Relaxed structures: MgSc2SnO6

In MgSc2SnO6, every Sn atom was replaced by Si, Ge, Zr or Hf. Each began in the structure of MgSc2SnO6, and the atoms and the lattice relaxed within its symmetry.

MgSc2SnO6 (R3), relaxed in LDA (VASP):
{"group": "R3", "cell": {"a": 5.249, "c": 14.034}, "sites": [["Mg", "3a", 0, 0, 0.9994], ["O", "9b", 0.0365, 0.3629, 0.5612], ["O", "9b", 0.0368, 0.6689, 0.0614], ["Sc", "3a", 0, 0, 0.2878], ["Sc", "3a", 0, 0, 0.7863], ["Sn", "3a", 0, 0, 0.4968]]}

MgSc2SiO6 (R3), relaxed in PBEsol (our DFT code):
{"group": "R3", "cell": {"a": 5.088, "c": 13.303}, "sites": [["Mg", "3a", 0, 0, 0.0001], ["O", "9b", 0.0233, 0.7333, 0.5972], ["O", "9b", 0.0574, 0.3458, 0.1071], ["Sc", "3a", 0, 0, 0.2176], ["Sc", "3a", 0, 0, 0.7213], ["Si", "3a", 0, 0, 0.5097]]}

MgSc2SiO6 (R3), relaxed in LDA (VASP):
{"group": "R3", "cell": {"a": 5.052, "c": 13.133}, "sites": [["Mg", "3a", 0, 0, 0.001], ["O", "9b", 0.0265, 0.7349, 0.5971], ["O", "9b", 0.0589, 0.3445, 0.1063], ["Sc", "3a", 0, 0, 0.2191], ["Sc", "3a", 0, 0, 0.7223], ["Si", "3a", 0, 0, 0.5093]]}

MgSc2GeO6 (R3), relaxed in LDA (VASP):
{"group": "R3", "cell": {"a": 5.129, "c": 13.551}, "sites": [["Ge", "3a", 0, 0, 0.4927], ["Mg", "3a", 0, 0, 0.9999], ["O", "9b", 0.0425, 0.3371, 0.5604], ["O", "9b", 0.0539, 0.6819, 0.0657], ["Sc", "3a", 0, 0, 0.2828], ["Sc", "3a", 0, 0, 0.7844]]}

MgSc2ZrO6 (R3), relaxed in PBEsol (our DFT code):
{"group": "R3", "cell": {"a": 5.313, "c": 14.159}, "sites": [["Mg", "3a", 0, 0, 0.9998], ["O", "9b", 0.0032, 0.7055, 0.3944], ["O", "9b", 0.033, 0.3647, 0.5597], ["Sc", "3a", 0, 0, 0.2896], ["Sc", "3a", 0, 0, 0.786], ["Zr", "3a", 0, 0, 0.5004]]}

MgSc2ZrO6 (R3), relaxed in LDA (VASP):
{"group": "R3", "cell": {"a": 5.274, "c": 14.022}, "sites": [["Mg", "3a", 0, 0, 0.9993], ["O", "9b", 0.0009, 0.7038, 0.3943], ["O", "9b", 0.0346, 0.3667, 0.5601], ["Sc", "3a", 0, 0, 0.2893], ["Sc", "3a", 0, 0, 0.7857], ["Zr", "3a", 0, 0, 0.5007]]}

MgSc2HfO6 (R3), relaxed in LDA (VASP):
{"group": "R3", "cell": {"a": 5.255, "c": 13.998}, "sites": [["Hf", "3a", 0, 0, 0.5013], ["Mg", "3a", 0, 0, 0.0009], ["O", "9b", 0.0009, 0.7048, 0.605], ["O", "9b", 0.0065, 0.3043, 0.1063], ["Sc", "3a", 0, 0, 0.214], ["Sc", "3a", 0, 0, 0.7117]]}

MgSc2GeO6 (R3), held on the lattice of MgSc2SnO6, relaxed in r2SCAN (our DFT code):
{"group": "R3", "cell": {"a": 5.294, "c": 14.203}, "sites": [["Ge", "3a", 0, 0, 0.5088], ["Mg", "3a", 0, 0, 0.9947], ["O", "9b", 0.0064, 0.7181, 0.6013], ["O", "9b", 0.0358, 0.3359, 0.1098], ["Sc", "3a", 0, 0, 0.2108], ["Sc", "3a", 0, 0, 0.7142]]}

MgSc2GeO6 (R3), held on the lattice of MgSc2SnO6, relaxed in PBEsol (our DFT code):
{"group": "R3", "cell": {"a": 5.29, "c": 14.17}, "sites": [["Ge", "3a", 0, 0, 0.5085], ["Mg", "3a", 0, 0, 0.9948], ["O", "9b", 0.0037, 0.7165, 0.6016], ["O", "9b", 0.0331, 0.3335, 0.1095], ["Sc", "3a", 0, 0, 0.2109], ["Sc", "3a", 0, 0, 0.7141]]}

MgSc2GeO6 (R3), held on the lattice of MgSc2SnO6, relaxed in LDA (VASP):
{"group": "R3", "cell": {"a": 5.249, "c": 14.034}, "sites": [["Ge", "3a", 0, 0, 0.4917], ["Mg", "3a", 0, 0, 0.0037], ["O", "9b", 0.0353, 0.3343, 0.5578], ["O", "9b", 0.0511, 0.673, 0.0652], ["Sc", "3a", 0, 0, 0.2855], ["Sc", "3a", 0, 0, 0.7883]]}
